Crystal record: Co10AgPd3 (Pm)

This crystal was modelled from Co5Pd2 (R-3m; itself made from Co by substitution) by replacing 25% of the Pd by Ag in an ordered pattern.

How was it computed?
The geometry is from PBE (420 eV cutoff) under symmetry constraints. Values from the machine-learned potential MACE-MPA-0 follow a separate relaxation.

Computing times, on virtual CPUs of a shared Intel Xeon (Granite Rapids) server
Method | k-points | One run
PBE | 12×7×2 | 2.1 min on 12 CPUs
MACE-MPA-0 | n/a | under 1 s on 1 CPU
One run is the wall time to compute the 14-atom cell from scratch, at fixed geometry with those k-points, plus any analysis of its bands, orbitals and charges, which differs between methods.

The density of states is a broadened average over interpolated bands, and can be 20% or more from the value at the Fermi level itself. The spins were started parallel, and another order may lie lower.

Where are the atoms?
The crystal is monoclinic (Pm). Its primitive cell in extended XYZ format, in Å:
14
Lattice="2.6212 0 0 0 -4.54 0.0016 0 1.5185 -14.7503" pbc="T T T"
Co 0 1.507 -14.735
Co 1.311 -0.746 -14.716
Co 0 -3.012 -1.891
Co 1.311 -0.791 -1.934
Co 0 -0.008 -6.482
Co 1.311 -2.239 -6.45
Co 0 -3.012 -8.352
Co 1.311 -0.754 -8.369
Co 0 0.008 -12.768
Co 1.311 -2.273 -12.78
Ag 1.311 -3.782 -4.184
Pd 0 -1.512 -4.183
Pd 1.311 0.762 -10.568
Pd 0 -1.509 -10.581

What does the calculation predict?
Property | PBE | MACE-MPA-0
Formation energy (eV/atom) | 0.136 | 0.137
Spin moment per atom (μB) | 1.29 | n/a
Volume per atom (Å³) | 12.54 | 12.58
Bulk modulus (GPa) | n/a | 175
Density of states within 0.4 eV of E_F (states/eV per atom) | 1.05 | n/a

It has no band gap in PBE, and the states at the Fermi level are mainly Co d.

What is known of its stability?
At 0 K, MACE-MPA-0 finds no imaginary vibration at the zone centre. In PBE it is unstable against its elements.